Relaxed structures: Fe2AgGa3

In Fe2AgGa3, the spins of the Fe atoms were started parallel, alternating in sign from one plane of Fe to the next, or absent. Indices refer to the conventional cell of the ordered crystal (P4/mmm). The atoms, the lattice and the sizes of the moments relaxed in each state.

Fe2AgGa3 (P4/mmm), spins ferromagnetic, relaxed in PBEsol (our DFT code):
{"group": "P4/mmm", "cell": {"a": 2.834, "c": 9.805}, "sites": [["Ag", "1a", 0, 0, 0], ["Fe", "2g", 0, 0, 0.3511], ["Ga", "1d", 0.5, 0.5, 0.5], ["Ga", "2h", 0.5, 0.5, 0.2083]]}

Fe2AgGa3 (started in P4/mmm), spins alternating (100) planes, relaxed in PBEsol (our DFT code):
{"group": "Pmmm", "cell": {"a": 2.83, "b": 2.844, "c": 9.785}, "sites": [["Ag", "1a", 0, 0, 0], ["Fe", "2q", 0, 0, 0.3505], ["Ga", "1h", 0.5, 0.5, 0.5], ["Ga", "2t", 0.5, 0.5, 0.2081]]}

Fe2AgGa3 (P4/mmm), spins alternating (110) planes, relaxed in PBEsol (our DFT code):
{"group": "P4/mmm", "cell": {"a": 2.864, "c": 9.653}, "sites": [["Ag", "1a", 0, 0, 0], ["Fe", "2g", 0, 0, 0.3492], ["Ga", "1d", 0.5, 0.5, 0.5], ["Ga", "2h", 0.5, 0.5, 0.2069]]}

Fe2AgGa3 (P4/mmm), spins alternating (110) planes, relaxed in r2SCAN (VASP):
{"group": "P4/mmm", "cell": {"a": 2.954, "c": 9.615}, "sites": [["Ag", "1a", 0, 0, 0], ["Fe", "2g", 0, 0, 0.3424], ["Ga", "1d", 0.5, 0.5, 0.5], ["Ga", "2h", 0.5, 0.5, 0.2015]]}

Fe2AgGa3 (P4/mmm), spins alternating (110) planes, relaxed in HSE06 (our DFT code):
{"group": "P4/mmm", "cell": {"a": 2.923, "c": 10.569}, "sites": [["Ag", "1a", 0, 0, 0], ["Fe", "2g", 0, 0, 0.3396], ["Ga", "1d", 0.5, 0.5, 0.5], ["Ga", "2h", 0.5, 0.5, 0.1945]]}

Fe2AgGa3 (P4/mmm), no spin, relaxed in PBEsol (our DFT code):
{"group": "P4/mmm", "cell": {"a": 2.835, "c": 9.783}, "sites": [["Ag", "1a", 0, 0, 0], ["Fe", "2g", 0, 0, 0.3505], ["Ga", "1d", 0.5, 0.5, 0.5], ["Ga", "2h", 0.5, 0.5, 0.2085]]}

Fe2AgGa3 (P4/mmm), no spin, relaxed in r2SCAN (VASP):
{"group": "P4/mmm", "cell": {"a": 2.861, "c": 9.756}, "sites": [["Ag", "1a", 0, 0, 0], ["Fe", "2g", 0, 0, 0.3521], ["Ga", "1d", 0.5, 0.5, 0.5], ["Ga", "2h", 0.5, 0.5, 0.2122]]}

Fe2AgGa3 (P4/mmm), no spin, relaxed in HSE06 (our DFT code):
{"group": "P4/mmm", "cell": {"a": 2.885, "c": 9.598}, "sites": [["Ag", "1a", 0, 0, 0], ["Fe", "2g", 0, 0, 0.3512], ["Ga", "1d", 0.5, 0.5, 0.5], ["Ga", "2h", 0.5, 0.5, 0.2136]]}
